Computed properties of V3Co2Pt (P4/mmm)

This crystal was modelled from V3Rh2Pt (P4/mmm) by replacing Rh by Co.

Method
The geometry is from r2SCAN (our DFT code, 500 eV cutoff) under symmetry constraints. Values from the hybrid HSE06 (our DFT code) and PBEsol (our DFT code) follow a separate relaxation.

Computing times, on virtual CPUs of a shared AMD EPYC server
Method | k-points | One run
r2SCAN (our DFT code) | 13×13×3 | 32 s on 1 CPU
PBEsol (our DFT code) | 13×13×3 | 22 s on 1 CPU
rSCAN (VASP) | 13×13×3 | not given
MS-PBEl (VASP) | 13×13×3 | not given
HSE06 (our DFT code) | 11×11×3 | 38 s on 4 CPUs
RPA@r2SCAN (VASP) | n/a | not given
One run is the wall time to compute the 6-atom cell from scratch, at fixed geometry with those k-points, plus any analysis of its bands, orbitals and charges, which differs between methods. The RPA's time for a cell covers about twenty starts of its program, on the primitive cell and several k-meshes, which count as one run.

The properties listed below are for a state with no moment on Co. HSE06 tends to make a metal's bands too wide and its moments too large, so a GGA is often nearer to measurement. The density of states is a broadened average over interpolated bands, and can be 20% or more from the value at the Fermi level itself.

Structure
The crystal is tetragonal (P4/mmm). Its primitive cell in JSON:
{"lattice_angstrom": [[2.6226, 0.0, 0.0], [0.0, 2.6226, 0.0], [0.0, 0.0, 10.7479]], "species": ["V", "V", "V", "Co", "Co", "Pt"], "fractional": [[0.0, 0.0, 0.0], [0.0, 0.0, 0.3146], [0.0, 0.0, 0.6854], [0.5, 0.5, 0.1572], [0.5, 0.5, 0.8428], [0.5, 0.5, 0.5]]}

Properties
Property | r2SCAN | HSE06 | PBEsol
Formation energy (eV/atom) | −0.215 | −0.067 | −0.293
Volume per atom (Å³) | 12.32 | 12.14 | 12.15
Bulk modulus (GPa) | 252 | 264 | 257
Density of states at E_F (states/eV per atom) | 1.05 | 0.76 | 1.09
Shear modulus (GPa) | 98 | n/a | 106
Debye temperature from elasticity (K) | 442 | n/a | 457

It has no band gap in r2SCAN, and the states at the Fermi level are mainly V d and Co d. It has none in HSE06 either.

Stability
At 0 K, PBEsol finds no imaginary vibration at the zone centre. The RPA's numerical error is about 5 meV per atom in a crystal with a clear gap and 15 in one without, or at times three times that, so it doesn't resolve smaller differences. Its formation energies count from magnetic elements whose own energies can be 0.1 to 0.2 eV per atom off. In RPA@r2SCAN (VASP), at the r2SCAN geometry, this crystal's formation energy from the elements is −0.236 eV/atom.